Relaxed structures: Pb2TiZrO6

In Pb2TiZrO6, every Pb atom was replaced by Ca, Sr or Sn. Each began in the structure of Pb2TiZrO6, and the atoms and the lattice relaxed within its symmetry.

Ca2TiZrO6 (P4/mmm), unstable to distortion according to a learned potential, relaxed in r2SCAN (VASP):
{"group": "P4/mmm", "cell": {"a": 5.625, "c": 4.014}, "sites": [["Ca", "2e", 0, 0.5, 0.5], ["O", "1b", 0, 0, 0.5], ["O", "1d", 0.5, 0.5, 0.5], ["O", "4j", 0.258, 0.258, 0], ["Ti", "1c", 0.5, 0.5, 0], ["Zr", "1a", 0, 0, 0]]}

Sn2TiZrO6 (P4/mmm), unstable to distortion according to a learned potential, relaxed in r2SCAN (VASP):
{"group": "P4/mmm", "cell": {"a": 5.688, "c": 4.064}, "sites": [["O", "1b", 0, 0, 0.5], ["O", "1d", 0.5, 0.5, 0.5], ["O", "4j", 0.2584, 0.2584, 0], ["Sn", "2e", 0, 0.5, 0.5], ["Ti", "1c", 0.5, 0.5, 0], ["Zr", "1a", 0, 0, 0]]}

Ca2TiZrO6 (P4/mmm), held on the lattice of Pb2TiZrO6, relaxed in r2SCAN (VASP):
{"group": "P4/mmm", "cell": {"a": 5.71, "c": 4.079}, "sites": [["Ca", "2e", 0, 0.5, 0.5], ["O", "1b", 0, 0, 0.5], ["O", "1d", 0.5, 0.5, 0.5], ["O", "4j", 0.2579, 0.2579, 0], ["Ti", "1c", 0.5, 0.5, 0], ["Zr", "1a", 0, 0, 0]]}

Ca2TiZrO6 (P4/mmm), held on the lattice of Pb2TiZrO6, relaxed in PBEsol (ABINIT):
{"group": "P4/mmm", "cell": {"a": 5.68, "c": 4.057}, "sites": [["Ca", "2e", 0, 0.5, 0.5], ["O", "1b", 0, 0, 0.5], ["O", "1d", 0.5, 0.5, 0.5], ["O", "4j", 0.258, 0.258, 0], ["Ti", "1c", 0.5, 0.5, 0], ["Zr", "1a", 0, 0, 0]]}
